Relaxed structures: AgGaO2

In AgGaO2, one Ag atom in 7 was replaced by Ge or Se. All runs used one cell of 28 atoms, in which the atoms and the lattice relaxed.

AgGaO2 (R-3m), relaxed in r2SCAN+D3(BJ)-ATM:
{"group": "R-3m", "cell": {"a": 2.976, "c": 18.599}, "sites": [["Ag", "3a", 0, 0, 0], ["Ga", "3b", 0, 0, 0.5], ["O", "6c", 0, 0, 0.1127]]}

AgGaO2 (R-3m), relaxed in HSEsol:
{"group": "R-3m", "cell": {"a": 2.965, "c": 18.386}, "sites": [["Ag", "3a", 0, 0, 0], ["Ga", "3b", 0, 0, 0.5], ["O", "6c", 0, 0, 0.1126]]}

Ge substituting for Ag in AgGaO2 (R-3m), 1 in 7, spin-polarized, relaxed in r2SCAN:
{"group": "R-3", "cell": {"a": 7.871, "c": 18.723}, "sites": [["Ag", "18f", 0.0539, 0.2439, 0.6665], ["Ga", "3b", 0, 0, 0.5], ["Ga", "18f", 0.0478, 0.2381, 0.1673], ["Ge", "3a", 0, 0, 0], ["O", "6c", 0, 0, 0.1132], ["O", "18f", 0.0478, 0.2381, 0.5538], ["O", "18f", 0.0479, 0.2387, 0.7793]]}

Ge substituting for Ag in AgGaO2 (R-3m), 1 in 7, spin-polarized, relaxed in PBEsol:
{"group": "R-3", "cell": {"a": 7.872, "c": 18.638}, "sites": [["Ag", "18f", 0.0537, 0.2445, 0.6665], ["Ga", "3b", 0, 0, 0.5], ["Ga", "18f", 0.0478, 0.238, 0.1677], ["Ge", "3a", 0, 0, 0], ["O", "6c", 0, 0, 0.1133], ["O", "18f", 0.048, 0.2383, 0.5543], ["O", "18f", 0.0482, 0.2393, 0.7786]]}

Ge substituting for Ag in AgGaO2 (R-3m), 1 in 7, spin-polarized, relaxed in r2SCAN+D3(BJ)-ATM:
{"group": "R-3", "cell": {"a": 7.85, "c": 18.696}, "sites": [["Ag", "18f", 0.0538, 0.2439, 0.6665], ["Ga", "3b", 0, 0, 0.5], ["Ga", "18f", 0.0478, 0.2381, 0.1673], ["Ge", "3a", 0, 0, 0], ["O", "6c", 0, 0, 0.113], ["O", "18f", 0.0478, 0.2381, 0.5538], ["O", "18f", 0.0479, 0.2387, 0.7793]]}

Ge substituting for Ag in AgGaO2 (R-3m), 1 in 7, spin-polarized, relaxed in HSEsol:
{"group": "R-3", "cell": {"a": 7.821, "c": 18.488}, "sites": [["Ag", "18f", 0.0544, 0.2446, 0.6665], ["Ga", "3b", 0, 0, 0.5], ["Ga", "18f", 0.0478, 0.2382, 0.1675], ["Ge", "3a", 0, 0, 0], ["O", "6c", 0, 0, 0.1132], ["O", "18f", 0.0479, 0.2382, 0.554], ["O", "18f", 0.0479, 0.2389, 0.7791]]}

Ge substituting for Ag in AgGaO2 (R-3m), 1 in 7, spin-polarized, relaxed in HSE06:
{"group": "R-3", "cell": {"a": 7.906, "c": 18.657}, "sites": [["Ag", "18f", 0.0543, 0.2446, 0.6666], ["Ga", "3b", 0, 0, 0.5], ["Ga", "18f", 0.0477, 0.2382, 0.1674], ["Ge", "3a", 0, 0, 0], ["O", "6c", 0, 0, 0.1131], ["O", "18f", 0.0478, 0.2385, 0.7795], ["O", "18f", 0.0479, 0.2381, 0.5537]]}

Se substituting for Ag in AgGaO2 (R-3m), 1 in 7, spin-polarized, relaxed in r2SCAN:
{"group": "R-3", "cell": {"a": 7.885, "c": 18.689}, "sites": [["Ag", "18f", 0.0511, 0.2388, 0.667], ["Ga", "3b", 0, 0, 0.5], ["Ga", "18f", 0.0477, 0.2395, 0.1668], ["O", "6c", 0, 0, 0.1113], ["O", "18f", 0.0467, 0.2362, 0.7803], ["O", "18f", 0.0479, 0.2378, 0.5538], ["Se", "3a", 0, 0, 0]]}

Se substituting for Ag in AgGaO2 (R-3m), 1 in 7, spin-polarized, relaxed in PBEsol (doubtful):
{"group": "R-3", "cell": {"a": 7.883, "c": 18.596}, "sites": [["Ag", "18f", 0.0517, 0.8117, 0.6669], ["Ga", "3b", 0, 0, 0.5], ["Ga", "18f", 0.0476, 0.8083, 0.167], ["O", "6c", 0, 0, 0.1113], ["O", "18f", 0.0468, 0.8103, 0.7797], ["O", "18f", 0.048, 0.8103, 0.5544], ["Se", "3a", 0, 0, 0]]}

Se substituting for Ag in AgGaO2 (R-3m), 1 in 7, spin-polarized, relaxed in r2SCAN+D3(BJ)-ATM (doubtful):
{"group": "R-3", "cell": {"a": 7.863, "c": 18.66}, "sites": [["Ag", "18f", 0.051, 0.812, 0.667], ["Ga", "3b", 0, 0, 0.5], ["Ga", "18f", 0.0476, 0.8082, 0.1667], ["O", "6c", 0, 0, 0.1112], ["O", "18f", 0.0466, 0.8105, 0.7803], ["O", "18f", 0.0479, 0.8103, 0.5539], ["Se", "3a", 0, 0, 0]]}
